Computed properties of Li6SbBi (R-3m)

The starting structure is that of Li3Bi (Fm-3m), with half of the Bi replaced by Sb in one ordered arrangement.

How was it computed?
The geometry is from PBEsol (GPAW, 550 eV cutoff) under symmetry constraints. Single-point runs followed with G0W0@PBE (VASP). Values from the machine-learned potential MACE-MPA-0 follow a separate relaxation.

Computing times, on virtual CPUs of a shared server
Method | k-points | One run
PBEsol (GPAW) | 6×6×6 | 93 s on 2 CPUs
r2SCAN+D3(BJ) (VASP) | 6×6×6 | not given
HSE06 (PySCF) | 3×3×3 | not given
G0W0@PBE (VASP) | 3×3×3 | not given
MACE-MPA-0 | n/a | under 1 s on 1 CPU
One run is the wall time to compute the 8-atom cell from scratch, at fixed geometry with those k-points, plus any analysis of its bands, orbitals and charges, which differs between methods.

The G0W0@PBE k-mesh misses a band edge, which was reached by a step of 0.59 eV along the PBEsol bands. Spin-orbit coupling is left out of the properties listed below, though the crystal holds Bi.

Where are the atoms?
The crystal is trigonal (R-3m). Its primitive cell in extended XYZ format, in Å:
8
Lattice="2.3305 4.0365 0 -2.3305 4.0365 0 0 -2.691 7.6095" pbc="T T T"
Li 0 0 2.821
Li 0 5.382 1.904
Li 0 2.691 0.92
Li 0 2.691 6.69
Li 0 0 5.705
Li 0 5.382 4.788
Sb 0 0 0
Bi 0 2.691 3.805

What is known of its stability?
At 0 K, PBEsol finds no imaginary vibration at the zone centre.

What does the calculation predict?
Property | Method and value
Band gap (eV) | PBEsol gives 0.53, G0W0@PBE gives 1.10
Formation energy (eV/atom) | PBEsol gives −0.607, MACE-MPA-0 gives −0.586
Volume per atom (Å³) | PBEsol gives 17.90, MACE-MPA-0 gives 18.29
Bulk modulus (GPa) | PBEsol gives 32, MACE-MPA-0 gives 30
Harmonic-mean electron mass (m_e) | PBEsol gives 0.346
Harmonic-mean hole mass (m_e) | PBEsol gives 0.22

In PBEsol the gap is indirect; the valence edge is mainly Bi p and Sb p.

What has been measured?
A sample of this composition has been made, with a cell that fits Fm-3m (Leonova et al., 2001).